Relaxed structures: Ba2CePtO6

One point defect at a time was put into Ba2CePtO6: O vacancy; Ce vacancy. The perfect cell has 40 atoms. Its lattice was held, and the atoms relaxed.

Ba2CePtO6 (Fm-3m), relaxed in PBEsol:
{"group": "Fm-3m", "cell": {"a": 8.38}, "sites": [["Ba", "8c", 0.25, 0.25, 0.25], ["Ce", "4a", 0, 0, 0], ["O", "24e", 0, 0, 0.2615], ["Pt", "4b", 0, 0, 0.5]]}

A neutral O vacancy in Ba2CePtO6 (Fm-3m), 40-atom cell, relaxed in PBEsol:
{"group": "P4mm", "cell": {"a": 8.38, "c": 8.38}, "sites": [["Ba", "4d", 0.2429, 0.2429, 0.2538], ["Ba", "4d", 0.2551, 0.2551, 0.7497], ["Ce", "1a", 0, 0, 0.9956], ["Ce", "1b", 0.5, 0.5, 0.013], ["Ce", "2c", 0, 0.5, 0.4981], ["O", "1a", 0, 0, 0.2614], ["O", "1a", 0, 0, 0.7379], ["O", "1b", 0.5, 0.5, 0.7722], ["O", "2c", 0, 0.5, 0.239], ["O", "2c", 0, 0.5, 0.7625], ["O", "4e", 0, 0.2381, 0.5017], ["O", "4e", 0, 0.2614, 0.0007], ["O", "4f", 0.2389, 0.5, 0.0116], ["O", "4f", 0.2615, 0.5, 0.4799], ["Pt", "1a", 0, 0, 0.5013], ["Pt", "1b", 0.5, 0.5, 0.4632], ["Pt", "2c", 0, 0.5, 0.0026]]}

A neutral O vacancy in Ba2CePtO6 (Fm-3m), 40-atom cell, relaxed in r2SCAN:
{"group": "P4mm", "cell": {"a": 8.437, "c": 8.437}, "sites": [["Ba", "4d", 0.2429, 0.2429, 0.2532], ["Ba", "4d", 0.2549, 0.2549, 0.7494], ["Ce", "1a", 0, 0, 0.9954], ["Ce", "1b", 0.5, 0.5, 0.0115], ["Ce", "2c", 0, 0.5, 0.498], ["O", "1a", 0, 0, 0.2615], ["O", "1a", 0, 0, 0.7379], ["O", "1b", 0.5, 0.5, 0.7735], ["O", "2c", 0, 0.5, 0.2389], ["O", "2c", 0, 0.5, 0.7626], ["O", "4e", 0, 0.238, 0.5017], ["O", "4e", 0, 0.2614, 0.0008], ["O", "4f", 0.2388, 0.5, 0.0116], ["O", "4f", 0.2612, 0.5, 0.4807], ["Pt", "1a", 0, 0, 0.5014], ["Pt", "1b", 0.5, 0.5, 0.4634], ["Pt", "2c", 0, 0.5, 0.0027]]}

A neutral Ce vacancy in Ba2CePtO6 (Fm-3m), 40-atom cell, spin-polarized, relaxed in PBEsol:
{"group": "Pm-3m", "cell": {"a": 8.38}, "sites": [["Ba", "8g", 0.2347, 0.2347, 0.2347], ["Ce", "3c", 0, 0.5, 0.5], ["O", "6e", 0, 0, 0.2689], ["O", "6f", 0.2619, 0.5, 0.5], ["O", "12h", 0, 0.2371, 0.5], ["Pt", "1b", 0.5, 0.5, 0.5], ["Pt", "3d", 0, 0, 0.5]]}

A neutral Ce vacancy in Ba2CePtO6 (Fm-3m), 40-atom cell, spin-polarized, relaxed in r2SCAN:
{"group": "Pm-3m", "cell": {"a": 8.437}, "sites": [["Ba", "8g", 0.2385, 0.2385, 0.2385], ["Ce", "3c", 0, 0.5, 0.5], ["O", "6e", 0, 0, 0.2725], ["O", "6f", 0.2603, 0.5, 0.5], ["O", "12h", 0, 0.2369, 0.5], ["Pt", "1b", 0.5, 0.5, 0.5], ["Pt", "3d", 0, 0, 0.5]]}
